Crystal record: Al3In2BN6 (P1)

This crystal was modelled from AlN (P63mc) by replacing 50% of the Al by In in an ordered pattern, then replacing 33.3% of the In by B in an ordered pattern.

VASP relaxed the cell in PBEsol, with PBE PAW potentials (B, N, Al, In_d), a 520 eV cutoff, Gaussian smearing of 0.02 eV. That geometry also served for G0W0@PBE (VASP). A copy was also relaxed with the machine-learned potential PET-OMat-S.

Computing times, on virtual CPUs of a shared server
Method | k-points | One run
PBEsol (VASP) | 5×5×5 | not given
r2SCAN (GPAW) | 5×5×5 | 8.9 min on 4 CPUs
HSE06 (VASP) | 3×3×3 | not given
G0W0@PBE (VASP) | 2×2×2 | not given
PET-OMat-S | n/a | under 1 s on 1 CPU
One run is the wall time to compute the 12-atom cell from scratch, at fixed geometry with those k-points, plus any analysis of its bands, orbitals and charges, which differs between methods.

The G0W0@PBE gap is rough, as its k-mesh is coarse.

data_Al3In2BN6
_symmetry_space_group_name_H-M 'P1'
_symmetry_Int_Tables_number 1
_cell_length_a 5.038
_cell_length_b 5.46
_cell_length_c 5.473
_cell_angle_alpha 119.82
_cell_angle_beta 90.05
_cell_angle_gamma 90.14
loop_
_atom_site_label
_atom_site_fract_x
_atom_site_fract_y
_atom_site_fract_z
N1 0.1817 0.6312 0.9641
N2 0.0754 0.3683 0.3348
N3 0.1265 0.0015 0.7029
N4 0.5756 0.9254 0.2983
N5 0.6238 0.7064 0.7441
N6 0.6246 0.3693 0.9576
B1 0.4983 0.658 0.9901
In1 0.5091 0.3447 0.3336
Al1 0.4975 0.0016 0.6761
In2 0.0043 0.976 0.3205
Al2 0.0014 0.6746 0.6885
Al3 0.0019 0.3431 0.9892

Band gap (eV): PBEsol gives 2.26, G0W0@PBE gives 3.36
Formation energy (eV/atom): PBEsol gives −0.881, PET-OMat-S gives −0.803
Volume per atom (Å³): PBEsol gives 10.88, PET-OMat-S gives 11.13
Mean static permittivity: PBEsol gives 11.2

In PBEsol the valence edge is mainly N p; the conduction edge is mainly N s, N p and In s.

At 0 K, PBEsol finds no imaginary vibration at the zone centre. Its PBEsol energy of mixing from AlInN2 and AlBN2 in the Cm structure is +37 meV/atom.